Relaxed structures: Al4Se3S

One point defect at a time was put into Al4Se3S: Se interstitial; Cu interstitial. The perfect cell has 32 atoms. Its lattice was held, and the atoms relaxed.

A neutral Se interstitial in Al4Se3S (P3m1), 32-atom cell, relaxed in PBE+D3(BJ) (VASP):
33
Lattice="3.6841 -6.381 0 -7.3681 0 0 0 0 -16.1755" pbc="T T T"
S -3.623 -6.221 -14.83
S -1.95 -3.323 -14.83
S -5.476 -3.219 -14.592
Al -0.052 -2.097 -14.317
S -3.622 -0.036 -14.298
Al -1.874 -5.299 -13.52
Al 1.991 -5.334 -13.482
Al -3.595 -2.247 -13.482
Se -0.836 -1.644 -12.171
Al 2.033 -5.354 -10.923
Al -1.88 -5.295 -10.884
Al -3.558 -2.274 -10.923
Al -0.03 -2.11 -10.045
Se -3.611 -0.042 -9.923
Se -5.409 -3.258 -9.582
Se -3.611 -6.208 -9.349
Se -1.955 -3.341 -9.349
Se -1.811 -5.335 -6.375
Se 1.849 -5.321 -6.439
Se -3.677 -2.131 -6.439
Se 0.013 -2.134 -6.4
Al 3.68 -6.376 -5.227
Al -5.5 -3.206 -5.232
Al -1.849 -3.19 -5.227
Al -3.643 -0.024 -5.224
Al -3.688 -6.368 -2.674
Al -5.496 -3.208 -2.673
Al -1.855 -3.194 -2.674
Al -3.644 -0.023 -2.692
Se -1.807 -5.337 -1.529
Se 1.843 -5.321 -1.468
Se -3.68 -2.126 -1.468
Se 0.012 -2.134 -1.502

A neutral Cu interstitial in Al4Se3S (P3m1), 32-atom cell, spin-polarized, relaxed in PBE+D3(BJ) (VASP):
{"group": "P3m1", "cell": {"a": 7.368, "c": 16.176}, "sites": [["Al", "1a", 0, 0, 0.6791], ["Al", "1a", 0, 0, 0.8375], ["Al", "1c", "2/3", "1/3", 0.1723], ["Al", "1c", "2/3", "1/3", 0.3288], ["Al", "3d", 0.1683, 0.3365, 0.3321], ["Al", "3d", 0.1684, 0.3367, 0.1691], ["Al", "3d", 0.5002, 0.0004, 0.8372], ["Al", "3d", 0.5003, 0.0006, 0.679], ["Cu", "1a", 0, 0, 0.2506], ["S", "1c", "2/3", "1/3", 0.8999], ["S", "3d", 0.1668, 0.3337, 0.8992], ["Se", "1a", 0, 0, 0.0877], ["Se", "1a", 0, 0, 0.4138], ["Se", "1c", "2/3", "1/3", 0.6043], ["Se", "3d", 0.1667, 0.3334, 0.6052], ["Se", "3d", 0.5013, 0.0026, 0.0969], ["Se", "3d", 0.5013, 0.0026, 0.4043]]}
